Relaxed structures: In4AuSb5

In In4AuSb5, a fraction x of the Sb atoms was replaced by As. Every composition used one cell of 10 atoms with 5 of these sites, and the atoms and the lattice relaxed.

In4AuSb5 (Imm2), relaxed in BEEF-vdW (VASP):
{"group": "Imm2", "cell": {"a": 4.715, "b": 23.464, "c": 6.544}, "sites": [["Au", "2a", 0, 0, 0.987], ["In", "4d", 0, 0.1973, 0.0036], ["In", "4d", 0, 0.4037, 0.9999], ["Sb", "2b", 0, 0.5, 0.2803], ["Sb", "4d", 0, 0.0931, 0.2411], ["Sb", "4d", 0, 0.3007, 0.2467]]}

In4AuSb5 (Imm2), relaxed in rev-vdW-DF2 (CP2K):
{"group": "Imm2", "cell": {"a": 4.669, "b": 23.28, "c": 6.507}, "sites": [["Au", "2a", 0, 0, 0.9854], ["In", "4d", 0, 0.1969, 0.0052], ["In", "4d", 0, 0.4034, 0.9999], ["Sb", "2b", 0, 0.5, 0.2786], ["Sb", "4d", 0, 0.0924, 0.2407], ["Sb", "4d", 0, 0.3006, 0.2472]]}

In4AuSb4As (Imm2), relaxed in PBEsol (our DFT code):
{"group": "Imm2", "cell": {"a": 4.518, "b": 22.177, "c": 6.377}, "sites": [["As", "2b", 0, 0.5, 0.2824], ["Au", "2a", 0, 0, 0.9485], ["In", "4d", 0, 0.1947, 0.0096], ["In", "4d", 0, 0.4102, 0.0099], ["Sb", "4d", 0, 0.0866, 0.2438], ["Sb", "4d", 0, 0.3023, 0.2462]]}

In4AuSb2As3 (Imm2), relaxed in PBEsol (our DFT code):
{"group": "Imm2", "cell": {"a": 4.424, "b": 21.776, "c": 6.142}, "sites": [["As", "2b", 0, 0.5, 0.2841], ["As", "4d", 0, 0.2996, 0.2487], ["Au", "2a", 0, 0, 0.9613], ["In", "4d", 0, 0.2025, 0.9899], ["In", "4d", 0, 0.4031, 0.0228], ["Sb", "4d", 0, 0.0939, 0.241]]}

In4AuSb2As3 (Imm2), relaxed in BEEF-vdW (VASP):
{"group": "Imm2", "cell": {"a": 4.531, "b": 22.183, "c": 6.371}, "sites": [["As", "2b", 0, 0.5, 0.2807], ["As", "4d", 0, 0.2991, 0.2487], ["Au", "2a", 0, 0, 0.9616], ["In", "4d", 0, 0.202, 0.9889], ["In", "4d", 0, 0.4028, 0.0225], ["Sb", "4d", 0, 0.0935, 0.2437]]}

In4AuSb2As3 (Imm2), relaxed in HSE06 (our DFT code):
{"group": "Imm2", "cell": {"a": 4.456, "b": 21.91, "c": 6.14}, "sites": [["As", "2b", 0, 0.5, 0.2849], ["As", "4d", 0, 0.2994, 0.2484], ["Au", "2a", 0, 0, 0.9601], ["In", "4d", 0, 0.2026, 0.9891], ["In", "4d", 0, 0.4031, 0.0228], ["Sb", "4d", 0, 0.0944, 0.2421]]}

In4AuSb2As3 (Imm2), relaxed in rev-vdW-DF2 (CP2K):
{"group": "Imm2", "cell": {"a": 4.497, "b": 22.117, "c": 6.278}, "sites": [["As", "2b", 0, 0.5, 0.2834], ["As", "4d", 0, 0.2996, 0.249], ["Au", "2a", 0, 0, 0.9599], ["In", "4d", 0, 0.2028, 0.9899], ["In", "4d", 0, 0.4032, 0.0234], ["Sb", "4d", 0, 0.0939, 0.241]]}

In4AuSbAs4 (Imm2), relaxed in PBEsol (our DFT code):
{"group": "Imm2", "cell": {"a": 4.295, "b": 22.017, "c": 6.01}, "sites": [["As", "4d", 0, 0.0989, 0.2356], ["As", "4d", 0, 0.2986, 0.2451], ["Au", "2a", 0, 0, 0.0354], ["In", "4d", 0, 0.1996, 0.998], ["In", "4d", 0, 0.3967, 0.9917], ["Sb", "2b", 0, 0.5, 0.274]]}

In4AuSbAs4 (Imm2), relaxed in HSE06 (our DFT code):
{"group": "Imm2", "cell": {"a": 4.288, "b": 22.192, "c": 6.045}, "sites": [["As", "4d", 0, 0.1001, 0.236], ["As", "4d", 0, 0.2984, 0.2439], ["Au", "2a", 0, 0, 0.0411], ["In", "4d", 0, 0.1999, 0.9974], ["In", "4d", 0, 0.3961, 0.9916], ["Sb", "2b", 0, 0.5, 0.2712]]}

In4AuAs5 (Imm2), relaxed in PBEsol (our DFT code):
{"group": "Imm2", "cell": {"a": 4.29, "b": 21.31, "c": 5.971}, "sites": [["As", "2b", 0, 0.5, 0.2763], ["As", "4d", 0, 0.0927, 0.242], ["As", "4d", 0, 0.3004, 0.2497], ["Au", "2a", 0, 0, 0.981], ["In", "4d", 0, 0.1971, 0.0054], ["In", "4d", 0, 0.4025, 0.9992]]}

In4AuAs5 (Imm2), relaxed in BEEF-vdW (VASP):
{"group": "Imm2", "cell": {"a": 4.402, "b": 21.853, "c": 6.127}, "sites": [["As", "2b", 0, 0.5, 0.7248], ["As", "4d", 0, 0.0936, 0.7568], ["As", "4d", 0, 0.3003, 0.7507], ["Au", "2a", 0, 0, 0.0171], ["In", "4d", 0, 0.1974, 0.9961], ["In", "4d", 0, 0.4026, 0.0005]]}

In4AuAs5 (Imm2), relaxed in HSE06 (our DFT code):
{"group": "Imm2", "cell": {"a": 4.349, "b": 21.869, "c": 5.803}, "sites": [["As", "2b", 0, 0.5, 0.2858], ["As", "4d", 0, 0.0964, 0.2369], ["As", "4d", 0, 0.3015, 0.2451], ["Au", "2a", 0, 0, 0.9947], ["In", "4d", 0, 0.1995, 0.0023], ["In", "4d", 0, 0.404, 0.0004]]}

In4AuAs5 (Imm2), relaxed in rev-vdW-DF2 (CP2K):
{"group": "Imm2", "cell": {"a": 4.362, "b": 21.684, "c": 6.071}, "sites": [["As", "2b", 0, 0.5, 0.7235], ["As", "4d", 0, 0.0927, 0.7582], ["As", "4d", 0, 0.3004, 0.7509], ["Au", "2a", 0, 0, 0.0178], ["In", "4d", 0, 0.197, 0.9948], ["In", "4d", 0, 0.4028, 0.0005]]}
